YCoNi2 (R3m)

The starting structure is that of Y2CoNi5 (R3m), with the Ni on one of its sites replaced by Co.

Method
VASP relaxed the atoms and the lattice in PBE, with PBE PAW potentials (Co, Ni_pv, Y_sv), a 520 eV cutoff, Gaussian smearing of 0.1 eV and 6×6×6 k-points along the computed cell's own vectors. The spins are collinear and spin–orbit coupling is left out, so no moment has an orbital part. An atom's moment is the part within a sphere round it, so the atoms' moments needn't add up to the cell's. In a test, such moments on V to Ni lay typically 0.2 to 0.4 μB from measured ordered moments. In a test, a search of spin orders like the one below ended with antiparallel spins for three in four known antiferromagnets, and with parallel ones for seven in eight ferromagnets.

Computing times, on virtual CPUs of a shared Intel Xeon server
Method | k-points | Work | Runs | Total CPU time
PBE (VASP) | 6×6×6 | 1 cell of 24 atoms, relaxed | 6 | 61 h
A total includes any relaxation, mostly from another method's geometry, and further runs for band edges, spin states, other properties or references, whose cells and meshes can differ.

The PBE formation energy is against the pure elements, each relaxed by the same method, and has no fitted corrections. In a test on known compounds, such values lay typically 0.05 eV per atom from measured enthalpies, and over 0.18 in one case of ten. It doesn't show whether the crystal is stable against other compounds.

Results
Net spin moment of the 24-atom cell: PBE gives 1.61 μB
Formation energy: PBE gives −0.310 eV/atom
Volume: PBE gives 14.36 Å³ per atom

In PBE the state given has antiparallel spins that don't cancel, and no gap or one of under 0.1 eV. Its spins started with sizes of 2.5 μB on Co. The crystal was first relaxed from a start with parallel spins, and two other patterns of signs were then tried at that geometry. The lower lay 2 meV per atom of Co below the first state, so it was relaxed in its turn and is the one given. The first had parallel spins, with a net moment of 8.50 μB for this cell. So small a difference leaves the true order open. The relaxation kept the symmetry of the atoms and their starting spins. Any distortions of under 0.02 Å were then averaged out.

Structure
The crystal is trigonal (R3m). Its 24-atom cell in fractional coordinates:
a, b, c = 4.946, 4.946, 16.517 Å; α, β, γ = 90°, 98.61°, 120°
Co 0.667 0.3335 0.0005
Co 0.5001 0.25 0.7501
Co 0.4998 0.7499 0.2497
Co 0.4196 0.9587 0.3783
Co 0.9174 0.9587 0.3783
Co 0.4196 0.4609 0.3783
Ni 0.5824 0.0415 0.6239
Ni 0.5809 0.5407 0.1216
Ni 0.0831 0.0415 0.6239
Ni 0.0814 0.5407 0.1216
Ni 0.5824 0.5408 0.6239
Ni 0.5809 0.0402 0.1216
Ni 0.4189 0.4586 0.8775
Ni 0.9172 0.4586 0.8775
Ni 0.4189 0.9603 0.8775
Ni 0.3326 0.6663 0.9989
Ni 0.3333 0.1666 0.4999
Ni 0.6674 0.8337 0.5011
Y 0.1392 0.5696 0.7088
Y 0.139 0.0695 0.2084
Y 0.8606 0.9303 0.7908
Y 0.8594 0.4297 0.2892
Y 0.9998 0.9999 0.9997
Y 0.9993 0.4997 0.499

Spin moments in μB, in the same order of atoms:
PBE: −1.33 −0.72 0.88 1.27 1.27 1.27 −0.01 −0.12 −0.01 −0.12 −0.01 −0.12 −0.25 −0.25 −0.25 −0.16 0.24 0.29 0.06 −0.09 0.10 −0.25 0.07 −0.13